Computed properties of HfZr3Ge2Si6 (C2)

HfZr3Ge2Si6 was built from Ti2GeSi3 (C2; itself made from TiSi2 by substitution) by replacing Ti by Hf, then replacing 75% of the Hf by Zr in an ordered pattern.

How was it computed?
GPAW relaxed the cell in PBEsol, with GPAW's PBE PAW data sets, plane waves to 550 eV, Gaussian smearing of 0.1 eV. A copy was also relaxed with the machine-learned potential PET-OMat-S.

Computing times, on virtual CPUs of a shared server
Method | k-points | One run
PBEsol (GPAW) | 6×5×5 | 4.8 min on 2 CPUs
r2SCAN (VASP) | 6×5×5 | not given
PET-OMat-S | n/a | under 1 s on 1 CPU
One run is the wall time to compute the 12-atom cell from scratch, at fixed geometry with those k-points, plus any analysis of its bands, orbitals and charges, which differs between methods.

The density of states is a broadened average over interpolated bands, and can be 20% or more from the value at the Fermi level itself.

Where are the atoms?
The crystal is monoclinic (C2). Its primitive cell in POSCAR format:
HfZr3Ge2Si6
1.0
-5.0821 0 0.0003
-0.0002 -4.3299 4.4856
-0.0002 4.3299 4.4856
Si Zr Hf Ge
6 3 1 2
Direct
0.5004 0.3421 0.659
0.9996 0.841 0.1579
0.5003 0.6551 0.3436
0.9997 0.1564 0.8449
0.75 0.8424 0.6576
0.25 0.3435 0.1565
0.4999 0.0011 0.999
0.0001 0.501 0.4989
0.25 0 0.5
0.75 0.4999 0.0001
0.75 0.1588 0.3412
0.25 0.6586 0.8414

What does the calculation predict?
Property | PBEsol | PET-OMat-S
Formation energy (eV/atom) | −0.643 | −0.523
Volume per atom (Å³) | 16.45 | 17.04
Bulk modulus (GPa) | n/a | 119
Density of states within 0.4 eV of E_F (states/eV per atom) | 0.33 | n/a

It has no band gap in PBEsol.

What is known of its stability?
At 0 K, PET-OMat-S finds no imaginary vibration in a supercell of 24 atoms.